Relaxed structures: AlGa3P2As2

Hydrostatic pressure was applied to AlGa3P2As2. The atoms and the lattice relaxed at each pressure.

AlGa3P2As2 (Cm), relaxed in PBEsol+D3 (GPAW):
{"group": "Cm", "cell": {"a": 13.032, "b": 3.929, "c": 6.799, "beta": 100.05}, "sites": [["Al", "2a", 0.4958, 0, 0.4983], ["As", "2a", 0.1863, 0.5, 0.5623], ["As", "2a", 0.1873, 0, 0.0625], ["Ga", "2a", 0.2537, 0, 0.7509], ["Ga", "2a", 0.2538, 0.5, 0.2518], ["Ga", "2a", 0.4966, 0.5, 0.9988], ["P", "2a", 0.4381, 0, 0.8118], ["P", "2a", 0.4384, 0.5, 0.3136]]}

AlGa3P2As2 (Cm), at 1 GPa, relaxed in r2SCAN (VASP):
{"group": "Cm", "cell": {"a": 12.995, "b": 3.918, "c": 6.781, "beta": 100.05}, "sites": [["Al", "2a", 0.4961, 0, 0.4984], ["As", "2a", 0.187, 0.5, 0.5624], ["As", "2a", 0.1872, 0, 0.0623], ["Ga", "2a", 0.2537, 0.5, 0.2513], ["Ga", "2a", 0.254, 0, 0.7513], ["Ga", "2a", 0.4963, 0.5, 0.999], ["P", "2a", 0.4379, 0, 0.8126], ["P", "2a", 0.4379, 0.5, 0.3128]]}

AlGa3P2As2 (Cm), at 1 GPa, relaxed in PBEsol (VASP):
{"group": "Cm", "cell": {"a": 12.977, "b": 3.913, "c": 6.773, "beta": 100.05}, "sites": [["Al", "2a", 0.4958, 0, 0.4983], ["As", "2a", 0.1871, 0, 0.0624], ["As", "2a", 0.1872, 0.5, 0.5626], ["Ga", "2a", 0.2538, 0.5, 0.2513], ["Ga", "2a", 0.2542, 0, 0.7516], ["Ga", "2a", 0.4962, 0.5, 0.9987], ["P", "2a", 0.4377, 0.5, 0.3119], ["P", "2a", 0.4379, 0, 0.8132]]}

AlGa3P2As2 (Cm), at 2 GPa, relaxed in r2SCAN (VASP):
{"group": "Cm", "cell": {"a": 12.946, "b": 3.903, "c": 6.756, "beta": 100.05}, "sites": [["Al", "2a", 0.4961, 0, 0.4984], ["As", "2a", 0.187, 0.5, 0.5624], ["As", "2a", 0.1872, 0, 0.0622], ["Ga", "2a", 0.2538, 0.5, 0.2512], ["Ga", "2a", 0.2541, 0, 0.7512], ["Ga", "2a", 0.4962, 0.5, 0.999], ["P", "2a", 0.4379, 0.5, 0.3128], ["P", "2a", 0.4379, 0, 0.8127]]}

AlGa3P2As2 (Cm), at 2 GPa, relaxed in PBEsol (VASP):
{"group": "Cm", "cell": {"a": 12.925, "b": 3.898, "c": 6.746, "beta": 100.05}, "sites": [["Al", "2a", 0.4958, 0, 0.4984], ["As", "2a", 0.187, 0, 0.0623], ["As", "2a", 0.1872, 0.5, 0.5626], ["Ga", "2a", 0.2539, 0.5, 0.2512], ["Ga", "2a", 0.2542, 0, 0.7516], ["Ga", "2a", 0.4962, 0.5, 0.9987], ["P", "2a", 0.4378, 0.5, 0.3119], ["P", "2a", 0.4379, 0, 0.8133]]}

AlGa3P2As2 (Cm), at 3 GPa, relaxed in r2SCAN (VASP):
{"group": "Cm", "cell": {"a": 12.9, "b": 3.889, "c": 6.732, "beta": 100.05}, "sites": [["Al", "2a", 0.496, 0, 0.4985], ["As", "2a", 0.1869, 0.5, 0.5623], ["As", "2a", 0.1871, 0, 0.0622], ["Ga", "2a", 0.2538, 0.5, 0.2512], ["Ga", "2a", 0.2541, 0, 0.7513], ["Ga", "2a", 0.4962, 0.5, 0.999], ["P", "2a", 0.4379, 0.5, 0.3128], ["P", "2a", 0.438, 0, 0.8128]]}

AlGa3P2As2 (Cm), at 3 GPa, relaxed in PBEsol (VASP):
{"group": "Cm", "cell": {"a": 12.877, "b": 3.883, "c": 6.721, "beta": 100.05}, "sites": [["Al", "2a", 0.4958, 0, 0.4984], ["As", "2a", 0.187, 0, 0.0623], ["As", "2a", 0.1871, 0.5, 0.5626], ["Ga", "2a", 0.2539, 0.5, 0.2512], ["Ga", "2a", 0.2543, 0, 0.7516], ["Ga", "2a", 0.4962, 0.5, 0.9987], ["P", "2a", 0.4378, 0.5, 0.3119], ["P", "2a", 0.438, 0, 0.8134]]}

AlGa3P2As2 (Cm), at 3 GPa, relaxed in PBEsol+D3 (GPAW):
{"group": "Cm", "cell": {"a": 12.885, "b": 3.885, "c": 6.722, "beta": 100.05}, "sites": [["Al", "2a", 0.4957, 0, 0.4982], ["As", "2a", 0.1861, 0.5, 0.5623], ["As", "2a", 0.1872, 0, 0.0625], ["Ga", "2a", 0.2538, 0, 0.7509], ["Ga", "2a", 0.2538, 0.5, 0.2519], ["Ga", "2a", 0.4965, 0.5, 0.9988], ["P", "2a", 0.4382, 0, 0.8118], ["P", "2a", 0.4386, 0.5, 0.3137]]}
